Relaxed structures: CoPt2NiAl4

One point defect at a time was put into strained CoPt2NiAl4: Co-on-Al antisite (site 1 of 2); Co vacancy; Pt-on-Co antisite. The perfect cell has 32 atoms. Its lattice was held, and the atoms relaxed.

CoPt2NiAl4 (Amm2), under +1.5% of biaxial strain in the (001) plane (on the ordered crystal's own axes), relaxed in PBEsol:
{"group": "Amm2", "cell": {"a": 4.331, "b": 5.698, "c": 8.551}, "sites": [["Al", "4d", 0, 0.2412, 0.7436], ["Al", "4e", 0.5, 0.2414, 0.5071], ["Co", "2a", 0, 0, 0.4963], ["Ni", "2b", 0.5, 0, 0.749], ["Pt", "2a", 0, 0, 0.9927], ["Pt", "2b", 0.5, 0, 0.2606]]}

A neutral Co-on-Al antisite (site 1 of 2) in CoPt2NiAl4 (Amm2), under +1.5% of biaxial strain in the (001) plane (on the ordered crystal's own axes), 32-atom cell, spin-polarized, relaxed in PBEsol:
32
Lattice="4.331 -5.6983 0 -4.331 -5.6983 0 0 0 -8.5509" pbc="T T T"
Al -2.179 -4.222 -8.476
Al 2.179 -4.222 -8.476
Al -2.204 -7.176 -8.429
Al 2.204 -7.176 -8.429
Co 0 -1.539 -6.589
Al 0 -10.008 -6.488
Al 0 -7.18 -6.461
Al 0 -4.108 -6.482
Ni -2.081 -8.549 -6.359
Ni 2.081 -8.549 -6.359
Pt -2.11 -5.688 -6.315
Pt 2.11 -5.688 -6.315
Co 0 -0.041 -4.397
Pt 0 -8.56 -4.326
Co 0 -5.692 -4.27
Pt 0 -2.832 -4.329
Al -2.181 -7.076 -4.23
Al 2.181 -7.076 -4.23
Al -2.157 -4.331 -4.201
Al 2.157 -4.331 -4.201
Al 0 -10.042 -2.232
Al 0 -7.062 -2.173
Al 0 -4.307 -2.194
Al 0 -1.373 -2.235
Ni -2.13 -5.703 -2.116
Ni 2.13 -5.703 -2.116
Pt -2.133 -8.537 -2.039
Pt 2.133 -8.537 -2.039
Pt 0 -11.389 -0.138
Co 0 -2.822 -0.109
Co 0 -8.54 -0.035
Pt 0 -5.682 -0.027

A neutral Co vacancy in CoPt2NiAl4 (Amm2), under +1.5% of biaxial strain in the (001) plane (on the ordered crystal's own axes), 32-atom cell, spin-polarized, relaxed in PBEsol:
{"group": "Cmm2", "cell": {"a": 8.662, "b": 11.397, "c": 8.551}, "sites": [["Al", "4e", 0, 0.1192, 0.2564], ["Al", "4e", 0, 0.1295, 0.7518], ["Al", "4e", 0, 0.3691, 0.7558], ["Al", "4e", 0, 0.3797, 0.2562], ["Al", "8f", 0.2465, 0.12, 0.4952], ["Al", "8f", 0.2494, 0.1305, 0.9938], ["Co", "2b", 0, 0.5, 0.5048], ["Co", "4e", 0, 0.2499, 0.0052], ["Ni", "4c", 0.25, 0.25, 0.7484], ["Ni", "4d", 0.2477, 0.5, 0.2512], ["Pt", "2a", 0, 0, 0.0012], ["Pt", "2b", 0, 0.5, 0.0059], ["Pt", "4c", 0.25, 0.25, 0.242], ["Pt", "4d", 0.247, 0.5, 0.7432], ["Pt", "4e", 0, 0.2532, 0.5039]]}
